Orthorhombic Pt3CoNi8 from first principles

This crystal was derived from Fe3CoNi8 (Pmmm; itself made from Ni3Fe by substitution) by replacing Fe by Pt.

PBEsol: plane-wave DFT (VASP), gave the structure
PET-OMat-S: machine-learned potential, relaxed for itself
r2SCAN: meta-GGA DFT (VASP), at the PBEsol geometry

Computing times, on virtual CPUs of a shared server
Method | k-points | One run
PBEsol (VASP) | 9×9×3 | 2.6 min on 12 CPUs
r2SCAN (VASP) | 9×9×3 | 14 min on 16 CPUs
PET-OMat-S | n/a | under 1 s on 1 CPU
One run is the wall time to compute the 12-atom cell from scratch, at fixed geometry with those k-points, plus any analysis of its bands, orbitals and charges, which differs between methods.

The density of states is a broadened average over interpolated bands, and can be 20% or more from the value at the Fermi level itself. The spins were started parallel, and another order may lie lower.

Orthorhombic, Pmmm (No. 47), with a = 3.598 Å, b = 3.599 Å, c = 10.807 Å
Pt 2q (0, 0, 0.3337), 1a (0, 0, 0)
Co 1d (1/2, 0, 1/2)
Ni 2r (0, 1/2, 0.1673), 2t (1/2, 1/2, 0.3350), 2s (1/2, 0, 0.1657), 1f (1/2, 1/2, 0), 1g (0, 1/2, 1/2)

At 0 K, PET-OMat-S finds no imaginary vibration in a supercell of 48 atoms.

Property | PBEsol | PET-OMat-S | r2SCAN
Formation energy (eV/atom) | −0.068 | −0.073 | n/a
Spin moment per atom (μB) | 0.67 | n/a | 0.78
Volume per atom (Å³) | 11.66 | 12.12 | n/a
Bulk modulus (GPa) | n/a | 201 | n/a
Density of states within 0.4 eV of E_F (states/eV per atom) | 1.44 | n/a | 1.06

It has no band gap in PBEsol, and the states at the Fermi level are mainly Ni d.